Orthorhombic Ti3RuCN from first principles

Ti3RuCN was modelled from Ti3MoCN (Imm2; itself made from Ti2N by substitution) by replacing Mo by Ru.

How was it computed?
We optimised the atoms and lattice with plane-wave r2SCAN, keeping the symmetry. For comparison we relaxed it with PBEsol.

Computing times, on virtual CPUs of a shared Intel Xeon server
Method | k-points | One run
r2SCAN | 12×12×12 | 1.8 min on 2 CPUs
PBEsol | 12×12×12 | 2.5 min on 1 CPU
r2SCAN+SOC | 12×12×12 | 5.5 min on 2 CPUs
HSE06 | 10×10×10 | 1.7 min on 8 CPUs
HISS | 10×10×10 | 1.7 min on 8 CPUs
One run is the wall time to compute the 6-atom cell from scratch, at fixed geometry with those k-points, plus any analysis of its bands, orbitals and charges, which differs between methods.

The formation energy's elemental references include diamond-cubic C. The plasma energy is the unscreened one, from the bands' slopes on the Fermi surface, which was sampled on a fine grid of its own, and not on the k-mesh. It is not the plasmon's energy, which is shifted by transitions between bands. Among metals that have been measured, Drude fits to optical data mostly come within 10% of such values for simple and noble metals. They are up to about 40% lower for transition metals and their compounds, and lower still for strongly correlated ones. The mean over directions is a root mean square. The product ρλ of resistivity and mean free path follows from the Fermi surface alone, which was sampled on a fine grid of its own, and not on the k-mesh. It assumes one mean free path λ for all electrons, and gives neither ρ nor λ by itself. The smaller it is, the less resistivity a thin film's or wire's surfaces add. As a guide to real films it is rough: among metals that have been measured, fits to resistivity against thickness match it for some, and are larger for most, at times tenfold. The mean over directions is a harmonic one.

What does the calculation predict?
Formation energy (eV/atom): r2SCAN gives −0.838, PBEsol gives −0.812
Volume per atom (Å³): r2SCAN gives 12.52, PBEsol gives 12.23
Drude plasma energy (mean over directions), in eV: r2SCAN gives 2.86, PBEsol gives 2.82
Resistivity times mean free path, ρλ (mean over directions), in 10⁻¹⁶ Ω m²: r2SCAN gives 14.0, PBEsol gives 13.6

It has no band gap in r2SCAN, and the states at the Fermi level are mainly Ti d and Ru d. It has none in HSE06 or HISS either.

What is known of its stability?
At 0 K, the machine-learned potential MACE-MPA-0 finds no imaginary vibration in a supercell of 48 atoms.

Where are the atoms?
data_Ti3RuCN
_symmetry_space_group_name_H-M 'Imm2'
_symmetry_Int_Tables_number 44
_cell_length_a 4.164
_cell_length_b 4.181
_cell_length_c 8.626
_cell_angle_alpha 90
_cell_angle_beta 90
_cell_angle_gamma 90
loop_
_atom_site_label
_atom_site_fract_x
_atom_site_fract_y
_atom_site_fract_z
C1 0 0.5 0.2451
N1 0 0 0.0055
Ti1 0 0 0.2357
Ti2 0 0.5 0.0148
Ti3 0 0 0.7684
Ru1 0 0.5 0.4804